Relaxed structures: ScAl2N3

In ScAl2N3, one Al atom in 10 was replaced by B, Sn or Er. All runs used one cell of 30 atoms, in which the atoms and the lattice relaxed.

B substituting for Al in ScAl2N3 (Immm), 1 in 10, relaxed in r2SCAN (VASP) (doubtful: the result may have an error that comes from the set-up or the analysis):
30
Lattice="4.4101 4.4702 2.1826 -4.4059 4.4517 -2.1532 -5.8745 0.0114 4.33" pbc="T T T"
Al -1.404 1.454 -0.094
Al -1.48 7.446 0.024
Sc -4.418 4.481 0.074
Sc -1.475 4.46 0.073
N -2.98 6.064 0.105
N 0.027 6.109 0.097
N -2.938 2.796 0.254
B -2.936 2.254 1.659
N -1.622 1.694 2.135
Al -0.001 5.973 2.074
N -4.232 1.725 2.193
Al -5.812 3.03 2.179
Al -0.037 3.026 2.153
N -7.413 4.448 2.215
N 1.5 4.47 2.181
N -4.595 4.648 2.18
N -1.324 4.61 2.193
Al -2.948 5.915 2.155
Al -5.941 6.017 2.209
N -4.428 7.353 2.195
N -1.453 7.356 2.219
Sc -2.934 8.82 2.202
Al -4.413 7.459 4.224
N -5.824 0.058 4.343
Al -4.359 1.528 4.337
N -5.865 2.868 4.336
Sc -4.378 4.44 4.291
Sc -1.497 4.453 4.276
N -2.905 6.109 4.373
N -2.929 2.886 4.557

B substituting for Al in ScAl2N3 (Immm), 1 in 10, relaxed in PBEsol (VASP) (doubtful: the result may have an error that comes from the set-up or the analysis):
30
Lattice="4.4124 4.4603 2.1734 -4.4074 4.4411 -2.1442 -5.877 0.0109 4.3118" pbc="T T T"
Al -1.407 1.449 -0.09
Al -1.479 7.433 0.033
Sc -4.422 4.474 0.074
Sc -1.474 4.454 0.073
N -2.98 6.043 0.092
N 0.026 6.084 0.087
N -2.938 2.803 0.242
B -2.936 2.254 1.652
N -1.624 1.684 2.122
Al -0.037 3.021 2.147
Al 0.002 5.954 2.074
N -4.232 1.719 2.18
Al -5.815 3.024 2.17
N -7.409 4.437 2.206
N 1.495 4.465 2.171
N -4.587 4.634 2.169
N -1.333 4.595 2.185
Al -2.948 5.892 2.155
Al -5.944 5.999 2.203
N -4.429 7.341 2.179
N -1.453 7.346 2.203
Sc -2.938 8.798 2.194
Al -4.413 7.442 4.227
N -5.825 0.055 4.326
Al -4.362 1.523 4.327
N -5.869 2.869 4.314
Sc -4.381 4.426 4.272
Sc -1.498 4.437 4.263
N -2.904 6.085 4.347
N -2.93 2.892 4.528

Sn substituting for Al in ScAl2N3 (Immm), 1 in 10, relaxed in r2SCAN (VASP):
30
Lattice="4.4634 4.5011 2.1653 -4.4634 4.5011 -2.1653 -5.9508 0 4.33" pbc="T T T"
N -2.975 2.844 -0.059
N 0 0.001 0
Al -1.466 1.501 -0.048
N 0 2.858 0
Sc -4.47 4.501 -0.021
Sc -1.473 4.509 -0.029
N -2.966 6.132 0.006
N 0 6.141 0
Al -1.485 7.481 0.016
Al -0.017 6.013 2.119
N -4.528 1.603 2.165
N -1.423 1.603 2.164
Al -6.006 2.975 2.168
Sn -2.975 3.017 2.165
Al 0.055 2.975 2.162
N -7.44 4.498 2.161
N 1.49 4.498 2.169
N -4.514 4.552 2.17
N -1.437 4.552 2.16
Al -5.934 6.013 2.211
Al -2.975 6.071 2.165
N -4.464 7.371 2.169
N -1.487 7.371 2.161
Sc -2.975 8.982 2.165
N -2.984 6.132 4.324
Al -4.466 7.481 4.313
Al -4.485 1.501 4.378
N -2.976 2.844 4.389
Sc -4.478 4.509 4.359
Sc -1.48 4.501 4.351

Sn substituting for Al in ScAl2N3 (Immm), 1 in 10, relaxed in PBEsol (VASP):
30
Lattice="4.4619 4.4887 2.1599 -4.4619 4.4887 -2.1599 -5.9488 0 4.3187" pbc="T T T"
N -2.972 2.845 -0.064
N 0 0 0
Al -1.466 1.492 -0.045
N 0 2.86 0
Sc -4.467 4.489 -0.02
Sc -1.472 4.497 -0.029
N -2.966 6.106 0.01
N 0 6.114 0
Al -1.484 7.465 0.02
Al -0.012 5.993 2.115
N -4.526 1.589 2.16
N -1.423 1.589 2.159
Al -6.001 2.974 2.162
Sn -2.974 3.008 2.159
Al 0.052 2.974 2.157
N -7.439 4.489 2.155
N -4.515 4.539 2.164
N -1.434 4.539 2.155
N 1.49 4.489 2.164
Al -5.937 5.993 2.203
Al -2.974 6.047 2.159
N -4.464 7.36 2.162
N -1.485 7.36 2.156
Sc -2.974 8.956 2.159
Sc -4.476 4.497 4.347
Sc -1.482 4.489 4.339
N -2.983 6.106 4.309
Al -4.465 7.465 4.299
Al -4.483 1.492 4.364
N -2.976 2.845 4.382
